Relaxed structures: NaP

The outermost plane of Na on both faces of a (001) film of NaP was replaced by Li, K or Cs. The film has 16 atoms in its cell. They relaxed, at the in-plane lattice that an earlier step gave it.

A (001) film of NaP, about 10 Å thick, relaxed in PBEsol (GPAW):
16
Lattice="5.61 0 0 0 5.9933 0 0 0 22.3893" pbc="T T F"
Na 3.565 2.166 6.653
P 0.829 1.839 7.453
Na 5.076 5.342 7.986
P 2.247 0.289 8.284
P 5.036 2.653 9.008
Na 2.16 3.664 9.497
P 3.647 1.1 9.853
Na 0.882 0.926 10.821
Na 4.728 3.923 11.568
P 1.963 4.097 12.536
Na 3.45 0.667 12.892
P 0.574 5.65 13.381
P 3.363 3.286 14.106
Na 0.534 2.346 14.404
P 4.781 4.836 14.936
Na 2.045 5.162 15.736

A (001) film of NaP, about 10 Å thick, with Li for the outermost Na, relaxed in PBEsol (GPAW):
16
Lattice="5.61 0 0 0 5.9933 0 0 0 22.0845" pbc="T T F"
Li 3.492 2.065 7.014
P 0.863 1.846 7.309
Na 5.055 5.338 7.697
P 2.257 0.296 8.161
P 5.05 2.686 8.844
Na 2.154 3.694 9.368
P 3.676 1.125 9.719
Na 0.88 0.93 10.661
Na 4.73 3.927 11.423
P 1.934 4.122 12.365
Na 3.456 0.697 12.716
P 0.56 5.683 13.24
P 3.353 3.293 13.924
Na 0.555 2.341 14.388
P 4.747 4.842 14.775
Li 2.118 5.061 15.071

A (001) film of NaP, about 10 Å thick, with K for the outermost Na, relaxed in PBEsol (GPAW):
16
Lattice="5.61 0 0 0 5.9933 0 0 0 22.0845" pbc="T T F"
K 3.561 2.344 6.088
P 0.812 1.804 7.314
Na 5.088 5.334 7.913
P 2.256 0.271 8.111
P 5.028 2.613 8.858
Na 2.159 3.632 9.341
P 3.633 1.069 9.699
Na 0.886 0.912 10.675
Na 4.724 3.909 11.41
P 1.977 4.065 12.386
Na 3.451 0.636 12.743
P 0.582 5.61 13.227
P 3.354 3.267 13.973
Na 0.522 2.338 14.171
P 4.798 4.801 14.77
K 2.049 5.341 15.996

A (001) film of NaP, about 10 Å thick, with K for the outermost Na, relaxed in r2SCAN (VASP):
16
Lattice="5.61 0 0 0 5.9933 0 0 0 22.0845" pbc="T T F"
K 3.566 2.355 6.039
P 0.818 1.796 7.323
Na 5.096 5.339 7.926
P 2.26 0.274 8.126
P 5.031 2.601 8.854
Na 2.16 3.613 9.313
P 3.643 1.068 9.7
Na 0.902 0.935 10.693
Na 4.708 3.932 11.392
P 1.967 4.064 12.385
Na 3.45 0.617 12.771
P 0.579 5.597 13.23
P 3.35 3.27 13.958
Na 0.514 2.342 14.158
P 4.792 4.792 14.761
K 2.044 5.351 16.045

A (001) film of NaP, about 10 Å thick, with Cs for the outermost Na, relaxed in PBEsol (GPAW):
16
Lattice="5.61 0 0 0 5.9933 0 0 0 22.0845" pbc="T T F"
Cs 3.556 2.543 5.732
P 0.807 1.771 7.329
Na 5.099 5.315 7.949
P 2.271 0.252 8.098
P 5.017 2.572 8.86
Na 2.162 3.599 9.329
P 3.629 1.027 9.708
Na 0.892 0.9 10.683
Na 4.718 3.897 11.402
P 1.981 4.024 12.377
Na 3.448 0.602 12.755
P 0.593 5.569 13.224
P 3.339 3.248 13.986
Na 0.511 2.318 14.135
P 4.803 4.768 14.756
Cs 2.054 5.54 16.352
